Relaxed structures: KLiSO4

In KLiSO4, every K atom was replaced by Na, Rb, Ag or Cs. Each began in the structure of KLiSO4, and the atoms and the lattice relaxed within its symmetry.

KLiSO4 (P63), relaxed in PBE (VASP):
{"group": "P6_3", "cell": {"a": 5.204, "c": 8.801}, "sites": [["K", "2a", 0, 0, 0.4894], ["Li", "2b", "1/3", "2/3", 0.803], ["O", "2b", "1/3", "2/3", 0.0229], ["O", "6c", 0.0578, 0.4002, 0.2474], ["S", "2b", "1/3", "2/3", 0.1924]]}

KLiSO4 (P63), relaxed in PBEsol+D3 (SIESTA):
{"group": "P6_3", "cell": {"a": 5.066, "c": 8.699}, "sites": [["K", "2a", 0, 0, 0.4902], ["Li", "2b", "1/3", "2/3", 0.8012], ["O", "2b", "1/3", "2/3", 0.0199], ["O", "6c", 0.0563, 0.3819, 0.2486], ["S", "2b", "1/3", "2/3", 0.1928]]}

NaLiSO4 (P63), unstable to distortion according to a learned potential, relaxed in PBEsol+D3 (SIESTA):
{"group": "P6_3", "cell": {"a": 4.95, "c": 8.279}, "sites": [["Li", "2b", "1/3", "2/3", 0.7925], ["Na", "2a", 0, 0, 0.4772], ["O", "2b", "1/3", "2/3", 0.0167], ["O", "6c", 0.0642, 0.3628, 0.2555], ["S", "2b", "1/3", "2/3", 0.1972]]}

RbLiSO4 (P63), relaxed in PBEsol+D3 (SIESTA):
{"group": "P6_3", "cell": {"a": 5.2, "c": 8.84}, "sites": [["Li", "2b", "1/3", "2/3", 0.8043], ["O", "2b", "1/3", "2/3", 0.0219], ["O", "6c", 0.0518, 0.4018, 0.2475], ["Rb", "2a", 0, 0, 0.489], ["S", "2b", "1/3", "2/3", 0.1922]]}

AgLiSO4 (P63), unstable to distortion according to a learned potential, relaxed in PBEsol+D3 (SIESTA):
{"group": "P6_3", "cell": {"a": 4.956, "c": 8.194}, "sites": [["Ag", "2a", 0, 0, 0.4895], ["Li", "2b", "1/3", "2/3", 0.7873], ["O", "2b", "1/3", "2/3", 0.0136], ["O", "6c", 0.0648, 0.3612, 0.2546], ["S", "2b", "1/3", "2/3", 0.1957]]}

CsLiSO4 (P63), relaxed in PBE (VASP):
{"group": "P6_3", "cell": {"a": 5.508, "c": 9.045}, "sites": [["Cs", "2a", 0, 0, 0.4866], ["Li", "2b", "1/3", "2/3", 0.805], ["O", "2b", "1/3", "2/3", 0.0271], ["O", "6c", 0.0511, 0.4499, 0.2464], ["S", "2b", "1/3", "2/3", 0.1922]]}

CsLiSO4 (P63), relaxed in PBEsol+D3 (SIESTA):
{"group": "P6_3", "cell": {"a": 5.414, "c": 8.872}, "sites": [["Cs", "2a", 0, 0, 0.4853], ["Li", "2b", "1/3", "2/3", 0.806], ["O", "2b", "1/3", "2/3", 0.0229], ["O", "6c", 0.0458, 0.4403, 0.2478], ["S", "2b", "1/3", "2/3", 0.1924]]}

AgLiSO4 (P63), held on the lattice of KLiSO4, relaxed in PBE (VASP):
{"group": "P6_3", "cell": {"a": 5.204, "c": 8.801}, "sites": [["Ag", "2a", 0, 0, 0.4253], ["Li", "2b", "1/3", "2/3", 0.8127], ["O", "2b", "1/3", "2/3", 0.0335], ["O", "6c", 0.0572, 0.4006, 0.2588], ["S", "2b", "1/3", "2/3", 0.202]]}

AgLiSO4 (P63), held on the lattice of KLiSO4, relaxed in PBEsol+D3 (SIESTA):
{"group": "P6_3", "cell": {"a": 5.066, "c": 8.7}, "sites": [["Ag", "2a", 0, 0, 0.4707], ["Li", "2b", "1/3", "2/3", 0.8015], ["O", "2b", "1/3", "2/3", 0.0233], ["O", "6c", 0.0633, 0.372, 0.2526], ["S", "2b", "1/3", "2/3", 0.1966]]}
